Relaxed structures: CoNi6Sb

One point defect at a time was put into CoNi6Sb: Ni-on-Co antisite; Ni vacancy (next to 4 Co and 8 Ni); Ni vacancy (next to 8 Ni and 4 Sb). The perfect cell has 32 atoms. Its lattice was held, and the atoms relaxed.

CoNi6Sb (P4/mmm), spin-polarized, relaxed in PBEsol:
{"group": "P4/mmm", "cell": {"a": 3.596, "c": 7.09}, "sites": [["Co", "1a", 0, 0, 0], ["Ni", "1c", 0.5, 0.5, 0], ["Ni", "1d", 0.5, 0.5, 0.5], ["Ni", "4i", 0, 0.5, 0.2326], ["Sb", "1b", 0, 0, 0.5]]}

A neutral Ni-on-Co antisite in CoNi6Sb (P4/mmm), 32-atom cell, spin-polarized, relaxed in PBEsol:
{"group": "I4/mmm", "cell": {"a": 7.192, "c": 14.18}, "sites": [["Co", "2b", 0, 0, 0.5], ["Co", "4c", 0, 0.5, 0], ["Ni", "2a", 0, 0, 0], ["Ni", "8f", 0.25, 0.25, 0.25], ["Ni", "8h", 0.2488, 0.2488, 0.5], ["Ni", "16n", 0, 0.2497, 0.3835], ["Ni", "16n", 0, 0.2509, 0.1165], ["Sb", "4d", 0, 0.5, 0.25], ["Sb", "4e", 0, 0, 0.2492]]}

A neutral Ni-on-Co antisite in CoNi6Sb (P4/mmm), 32-atom cell, spin-polarized, relaxed in r2SCAN:
{"group": "I4/mmm", "cell": {"a": 7.204, "c": 14.354}, "sites": [["Co", "2b", 0, 0, 0.5], ["Co", "4c", 0, 0.5, 0], ["Ni", "2a", 0, 0, 0], ["Ni", "8f", 0.25, 0.25, 0.25], ["Ni", "8h", 0.2487, 0.2487, 0.5], ["Ni", "16n", 0, 0.2496, 0.3826], ["Ni", "16n", 0, 0.2505, 0.1165], ["Sb", "4d", 0, 0.5, 0.25], ["Sb", "4e", 0, 0, 0.2491]]}

A neutral Ni vacancy (next to 4 Co and 8 Ni) in CoNi6Sb (P4/mmm), 32-atom cell, spin-polarized, relaxed in PBEsol:
{"group": "I4/mmm", "cell": {"a": 7.192, "c": 14.18}, "sites": [["Co", "8h", 0.2482, 0.2482, 0], ["Ni", "2a", 0, 0, 0], ["Ni", "4c", 0, 0.5, 0], ["Ni", "4d", 0, 0.5, 0.25], ["Ni", "4e", 0, 0, 0.2526], ["Ni", "16n", 0, 0.2446, 0.3881], ["Ni", "16n", 0, 0.2509, 0.1172], ["Sb", "8f", 0.25, 0.25, 0.25]]}

A neutral Ni vacancy (next to 4 Co and 8 Ni) in CoNi6Sb (P4/mmm), 32-atom cell, spin-polarized, relaxed in r2SCAN:
{"group": "I4/mmm", "cell": {"a": 7.204, "c": 14.354}, "sites": [["Co", "8h", 0.2488, 0.2488, 0.5], ["Ni", "2b", 0, 0, 0.5], ["Ni", "4c", 0, 0.5, 0], ["Ni", "4d", 0, 0.5, 0.25], ["Ni", "4e", 0, 0, 0.2479], ["Ni", "16n", 0, 0.246, 0.114], ["Ni", "16n", 0, 0.2504, 0.3822], ["Sb", "8f", 0.25, 0.25, 0.25]]}

A neutral Ni vacancy (next to 8 Ni and 4 Sb) in CoNi6Sb (P4/mmm), 32-atom cell, spin-polarized, relaxed in PBEsol:
{"group": "I4/mmm", "cell": {"a": 7.192, "c": 14.18}, "sites": [["Co", "8f", 0.25, 0.25, 0.25], ["Ni", "2a", 0, 0, 0], ["Ni", "4c", 0, 0.5, 0], ["Ni", "4d", 0, 0.5, 0.25], ["Ni", "4e", 0, 0, 0.2498], ["Ni", "16n", 0, 0.2496, 0.133], ["Ni", "16n", 0, 0.2505, 0.3662], ["Sb", "8h", 0.2427, 0.2427, 0.5]]}

A neutral Ni vacancy (next to 8 Ni and 4 Sb) in CoNi6Sb (P4/mmm), 32-atom cell, spin-polarized, relaxed in r2SCAN:
{"group": "I4/mmm", "cell": {"a": 7.204, "c": 14.354}, "sites": [["Co", "8f", 0.25, 0.25, 0.25], ["Ni", "2a", 0, 0, 0], ["Ni", "4c", 0, 0.5, 0], ["Ni", "4d", 0, 0.5, 0.25], ["Ni", "4e", 0, 0, 0.2496], ["Ni", "16n", 0, 0.2494, 0.132], ["Ni", "16n", 0, 0.2515, 0.3667], ["Sb", "8h", 0.2423, 0.2423, 0.5]]}
